Relaxed structures: SiCl4

Hydrostatic pressure was applied to SiCl4. The atoms and the lattice relaxed at each pressure.

SiCl4 (I-43m), relaxed in rev-vdW-DF2 (VASP):
{"group": "I-43m", "cell": {"a": 6.85}, "sites": [["Cl", "8c", 0.1714, 0.1714, 0.8286], ["Si", "2a", 0, 0, 0]]}

SiCl4 (I-43m), relaxed in r2SCAN+D3(BJ) (VASP):
{"group": "I-43m", "cell": {"a": 6.845}, "sites": [["Cl", "8c", 0.1702, 0.1702, 0.8298], ["Si", "2a", 0, 0, 0]]}

SiCl4 (I-43m), relaxed in PBEsol+D3(BJ) (Quantum ESPRESSO):
{"group": "I-43m", "cell": {"a": 6.765}, "sites": [["Cl", "8c", 0.1727, 0.1727, 0.8273], ["Si", "2a", 0, 0, 0]]}

SiCl4 (I-43m), relaxed in r2SCAN+rVV10 (VASP):
{"group": "I-43m", "cell": {"a": 6.803}, "sites": [["Cl", "8c", 0.1713, 0.1713, 0.8287], ["Si", "2a", 0, 0, 0]]}

SiCl4 (I-43m), at 0.5 GPa, relaxed in rev-vdW-DF2 (VASP):
{"group": "I-43m", "cell": {"a": 6.69}, "sites": [["Cl", "8c", 0.1753, 0.1753, 0.8247], ["Si", "2a", 0, 0, 0]]}

SiCl4 (I-43m), at 0.5 GPa, relaxed in r2SCAN+D3(BJ) (VASP):
{"group": "I-43m", "cell": {"a": 6.689}, "sites": [["Cl", "8c", 0.1739, 0.1739, 0.8261], ["Si", "2a", 0, 0, 0]]}

SiCl4 (I-43m), at 0.5 GPa, relaxed in PBEsol+D3(BJ) (Quantum ESPRESSO):
{"group": "I-43m", "cell": {"a": 6.598}, "sites": [["Cl", "8c", 0.1769, 0.1769, 0.8231], ["Si", "2a", 0, 0, 0]]}

SiCl4 (I-43m), at 0.5 GPa, relaxed in r2SCAN+rVV10 (VASP):
{"group": "I-43m", "cell": {"a": 6.661}, "sites": [["Cl", "8c", 0.1747, 0.1747, 0.8253], ["Si", "2a", 0, 0, 0]]}

SiCl4 (I-43m), at 1 GPa, relaxed in rev-vdW-DF2 (VASP):
{"group": "I-43m", "cell": {"a": 6.586}, "sites": [["Cl", "8c", 0.1778, 0.1778, 0.8222], ["Si", "2a", 0, 0, 0]]}

SiCl4 (I-43m), at 1 GPa, relaxed in r2SCAN+D3(BJ) (VASP):
{"group": "I-43m", "cell": {"a": 6.587}, "sites": [["Cl", "8c", 0.1764, 0.1764, 0.8236], ["Si", "2a", 0, 0, 0]]}

SiCl4 (I-43m), at 1 GPa, relaxed in PBEsol+D3(BJ) (Quantum ESPRESSO):
{"group": "I-43m", "cell": {"a": 6.494}, "sites": [["Cl", "8c", 0.1795, 0.1795, 0.8205], ["Si", "2a", 0, 0, 0]]}

SiCl4 (I-43m), at 1 GPa, relaxed in r2SCAN+rVV10 (VASP):
{"group": "I-43m", "cell": {"a": 6.567}, "sites": [["Cl", "8c", 0.1771, 0.1771, 0.8229], ["Si", "2a", 0, 0, 0]]}

SiCl4 (I-43m), at 1.5 GPa, relaxed in rev-vdW-DF2 (VASP):
{"group": "I-43m", "cell": {"a": 6.508}, "sites": [["Cl", "8c", 0.1798, 0.1798, 0.8202], ["Si", "2a", 0, 0, 0]]}

SiCl4 (I-43m), at 1.5 GPa, relaxed in r2SCAN+D3(BJ) (VASP):
{"group": "I-43m", "cell": {"a": 6.51}, "sites": [["Cl", "8c", 0.1783, 0.1783, 0.8217], ["Si", "2a", 0, 0, 0]]}

SiCl4 (I-43m), at 1.5 GPa, relaxed in PBEsol+D3(BJ) (Quantum ESPRESSO):
{"group": "I-43m", "cell": {"a": 6.418}, "sites": [["Cl", "8c", 0.1815, 0.1815, 0.8185], ["Si", "2a", 0, 0, 0]]}

SiCl4 (I-43m), at 1.5 GPa, relaxed in r2SCAN+rVV10 (VASP):
{"group": "I-43m", "cell": {"a": 6.495}, "sites": [["Cl", "8c", 0.1788, 0.1788, 0.8212], ["Si", "2a", 0, 0, 0]]}
